Crystal record: AlScIrPt (F-43m)

AlScIrPt was derived from MgScIrPt (F-43m) by replacing Mg by Al.

r2SCAN: meta-GGA DFT, gave the structure
HSE06: hybrid DFT, relaxed for itself

Computing times, on virtual CPUs of a shared AMD EPYC server
Method | k-points | One run
r2SCAN | 11×11×11 | 26 s on 1 CPU
r2SCAN+rVV10 | 11×11×11 | 19 s on 1 CPU
HSE06 | 9×9×9 | 36 s on 4 CPUs
One run is the wall time to compute the 4-atom cell from scratch, at fixed geometry with those k-points, plus any analysis of its bands, orbitals and charges, which differs between methods.

A machine-learned potential finds that this structure, once disturbed, distorts and gains at least 41 meV per atom. The plasma energy is the unscreened one, from the bands' slopes on the Fermi surface, which was sampled on a fine grid of its own, and not on the k-mesh. It is not the plasmon's energy, which is shifted by transitions between bands. Among metals that have been measured, Drude fits to optical data mostly come within 10% of such values for simple and noble metals. They are up to about 40% lower for transition metals and their compounds, and lower still for strongly correlated ones. Spin-orbit coupling can matter with Ir and Pt: in tests on metals with 5d elements, it lowered the plasma energy by 5% typically and 17% at most. The product ρλ of resistivity and mean free path follows from the Fermi surface alone, which was sampled on a fine grid of its own, and not on the k-mesh. It assumes one mean free path λ for all electrons, and gives neither ρ nor λ by itself. The smaller it is, the less resistivity a thin film's or wire's surfaces add. As a guide to real films it is rough: among metals that have been measured, fits to resistivity against thickness match it for some, and are larger for most, at times tenfold. Spin-orbit coupling can matter with Ir and Pt: in tests on W and Pt, it raised ρλ by 10 to 25%. HSE06 tends to make a metal's bands too wide and its moments too large, so a GGA is often nearer to measurement.

Formation energy (eV/atom): r2SCAN gives −1.086, HSE06 gives −1.165
Volume per atom (Å³): r2SCAN gives 15.48, HSE06 gives 15.40
Drude plasma energy (mean over directions), in eV: r2SCAN gives 5.87
Resistivity times mean free path, ρλ (mean over directions), in 10⁻¹⁶ Ω m²: r2SCAN gives 9.4

It has no band gap in r2SCAN. It has none in HSE06 either.

At 0 K, PBEsol in a DFT program finds it unstable against strain.

data_AlScIrPt
_symmetry_space_group_name_H-M 'F-43m'
_symmetry_Int_Tables_number 216
_cell_length_a 6.28
_cell_length_b 6.28
_cell_length_c 6.28
_cell_angle_alpha 90
_cell_angle_beta 90
_cell_angle_gamma 90
loop_
_atom_site_label
_atom_site_fract_x
_atom_site_fract_y
_atom_site_fract_z
Al1 0 0 0.5
Sc1 0 0 0
Ir1 0.25 0.25 0.25
Pt1 0.25 0.25 0.75